Monoclinic TaW2Ag from first principles

TaW2Ag was derived from TiW2Ag (P2/m; itself made from W by substitution) by replacing Ti by Ta.

The geometry is from PBEsol (VASP, 450 eV cutoff) under symmetry constraints. Values from the machine-learned potential PET-OMat-S follow a separate relaxation.

Computing times, on virtual CPUs of a shared server
Method | k-points | One run
PBEsol (VASP) | 14×8×7 | 3.6 min on 1 CPU
LAK (VASP) | 14×8×7 | 4.8 min on 2 CPUs
PET-OMat-S | n/a | under 1 s on 1 CPU
One run is the wall time to compute the 4-atom cell from scratch, at fixed geometry with those k-points, plus any analysis of its bands, orbitals and charges, which differs between methods.

A machine-learned potential finds that this structure, once disturbed, distorts and gains at least 7 meV per atom. The plasma energy is the unscreened one, from the bands' slopes on the Fermi surface, which was sampled on a fine grid of its own, and not on the k-mesh. It is not the plasmon's energy, which is shifted by transitions between bands. Among metals that have been measured, Drude fits to optical data mostly come within 10% of such values for simple and noble metals. They are up to about 40% lower for transition metals and their compounds, and lower still for strongly correlated ones. The mean over directions is a root mean square. Spin-orbit coupling can matter with Ta and W: in tests on metals with 5d elements, it lowered the plasma energy by 5% typically and 17% at most. The product ρλ of resistivity and mean free path follows from the Fermi surface alone, which was sampled on a fine grid of its own, and not on the k-mesh. It assumes one mean free path λ for all electrons, and gives neither ρ nor λ by itself. The smaller it is, the less resistivity a thin film's or wire's surfaces add. As a guide to real films it is rough: among metals that have been measured, fits to resistivity against thickness match it for some, and are larger for most, at times tenfold. The mean over directions is a harmonic one. Spin-orbit coupling can matter with Ta and W: in tests on W and Pt, it raised ρλ by 10 to 25%.

Method | Formation energy (eV/atom) | Volume per atom (Å³) | Drude plasma energy (mean over directions), in eV | Resistivity times mean free path, ρλ (mean over directions), in 10⁻¹⁶ Ω m²
PBEsol | 0.378 | 16.35 | 5.21 | 8.40
PET-OMat-S | 0.395 | 16.95 | n/a | n/a

It has no band gap in PBEsol, and the states at the Fermi level are mainly W d and Ta d.

At 0 K, PET-OMat-S finds it unstable, with imaginary vibration in a supercell of 64 atoms (down to 37i cm⁻¹). In PBEsol it is unstable against its elements.

data_TaW2Ag
_symmetry_space_group_name_H-M 'P2/m'
_symmetry_Int_Tables_number 10
_cell_length_a 2.701
_cell_length_b 4.651
_cell_length_c 5.256
_cell_angle_alpha 90
_cell_angle_beta 98.06
_cell_angle_gamma 90
loop_
_atom_site_label
_atom_site_fract_x
_atom_site_fract_y
_atom_site_fract_z
Ta1 0 0 0
Ag1 0.5 0 0.5
W1 0.739 0.5 0.2428